Relaxed structures: LuCr2Si2

In LuCr2Si2, every Cr atom was replaced by Mn, Ni, Mo or Pt. Each began in the structure of LuCr2Si2, and the atoms and the lattice relaxed within its symmetry.

LuCr2Si2 (I4/mmm), spin-polarized, relaxed in PBEsol:
{"group": "I4/mmm", "cell": {"a": 3.798, "c": 10.495}, "sites": [["Cr", "4d", 0, 0.5, 0.25], ["Lu", "2a", 0, 0, 0], ["Si", "4e", 0, 0, 0.387]]}

LuCr2Si2 (I4/mmm), spin-polarized, relaxed in r2SCAN:
{"group": "I4/mmm", "cell": {"a": 3.907, "c": 10.648}, "sites": [["Cr", "4d", 0, 0.5, 0.25], ["Lu", "2a", 0, 0, 0], ["Si", "4e", 0, 0, 0.39]]}

LuCr2Si2 (I4/mmm), spin-polarized, relaxed in HSEsol:
{"group": "I4/mmm", "cell": {"a": 3.915, "c": 10.707}, "sites": [["Cr", "4d", 0, 0.5, 0.25], ["Lu", "2a", 0, 0, 0], ["Si", "4e", 0, 0, 0.3925]]}

LuCr2Si2 (I4/mmm), spin-polarized, relaxed in HSE06:
{"group": "I4/mmm", "cell": {"a": 3.961, "c": 10.8}, "sites": [["Cr", "4d", 0, 0.5, 0.25], ["Lu", "2a", 0, 0, 0], ["Si", "4e", 0, 0, 0.393]]}

LuNi2Si2 (I4/mmm), relaxed in HSEsol:
{"group": "I4/mmm", "cell": {"a": 3.877, "c": 9.304}, "sites": [["Lu", "2a", 0, 0, 0], ["Ni", "4d", 0, 0.5, 0.25], ["Si", "4e", 0, 0, 0.3727]]}

LuNi2Si2 (I4/mmm), relaxed in HSE06:
{"group": "I4/mmm", "cell": {"a": 3.914, "c": 9.363}, "sites": [["Lu", "2a", 0, 0, 0], ["Ni", "4d", 0, 0.5, 0.25], ["Si", "4e", 0, 0, 0.3727]]}

LuMo2Si2 (I4/mmm), unstable to distortion according to a learned potential, relaxed in r2SCAN:
{"group": "I4/mmm", "cell": {"a": 3.927, "c": 11.071}, "sites": [["Lu", "2a", 0, 0, 0], ["Mo", "4d", 0, 0.5, 0.25], ["Si", "4e", 0, 0, 0.3942]]}

LuMo2Si2 (I4/mmm), unstable to distortion according to a learned potential, relaxed in HSEsol:
{"group": "I4/mmm", "cell": {"a": 3.892, "c": 11.011}, "sites": [["Lu", "2a", 0, 0, 0], ["Mo", "4d", 0, 0.5, 0.25], ["Si", "4e", 0, 0, 0.394]]}

LuMo2Si2 (I4/mmm), unstable to distortion according to a learned potential, relaxed in HSE06:
{"group": "I4/mmm", "cell": {"a": 3.923, "c": 11.046}, "sites": [["Lu", "2a", 0, 0, 0], ["Mo", "4d", 0, 0.5, 0.25], ["Si", "4e", 0, 0, 0.3935]]}

LuPt2Si2 (I4/mmm), unstable to distortion according to a learned potential, relaxed in HSEsol:
{"group": "I4/mmm", "cell": {"a": 4.121, "c": 9.666}, "sites": [["Lu", "2a", 0, 0, 0], ["Pt", "4d", 0, 0.5, 0.25], ["Si", "4e", 0, 0, 0.382]]}

LuPt2Si2 (I4/mmm), unstable to distortion according to a learned potential, relaxed in HSE06:
{"group": "I4/mmm", "cell": {"a": 4.162, "c": 9.684}, "sites": [["Lu", "2a", 0, 0, 0], ["Pt", "4d", 0, 0.5, 0.25], ["Si", "4e", 0, 0, 0.3814]]}

LuPt2Si2 (I4/mmm), held on the lattice of LuCr2Si2, relaxed in PBEsol:
{"group": "I4/mmm", "cell": {"a": 3.798, "c": 10.495}, "sites": [["Lu", "2a", 0, 0, 0], ["Pt", "4d", 0, 0.5, 0.25], ["Si", "4e", 0, 0, 0.3938]]}

LuPt2Si2 (I4/mmm), held on the lattice of LuCr2Si2, relaxed in r2SCAN:
{"group": "I4/mmm", "cell": {"a": 3.907, "c": 10.649}, "sites": [["Lu", "2a", 0, 0, 0], ["Pt", "4d", 0, 0.5, 0.25], ["Si", "4e", 0, 0, 0.3923]]}

LuPt2Si2 (I4/mmm), held on the lattice of LuCr2Si2, relaxed in HSEsol:
{"group": "I4/mmm", "cell": {"a": 3.915, "c": 10.708}, "sites": [["Lu", "2a", 0, 0, 0], ["Pt", "4d", 0, 0.5, 0.25], ["Si", "4e", 0, 0, 0.3918]]}

LuPt2Si2 (I4/mmm), held on the lattice of LuCr2Si2, relaxed in HSE06:
{"group": "I4/mmm", "cell": {"a": 3.961, "c": 10.8}, "sites": [["Lu", "2a", 0, 0, 0], ["Pt", "4d", 0, 0.5, 0.25], ["Si", "4e", 0, 0, 0.3915]]}
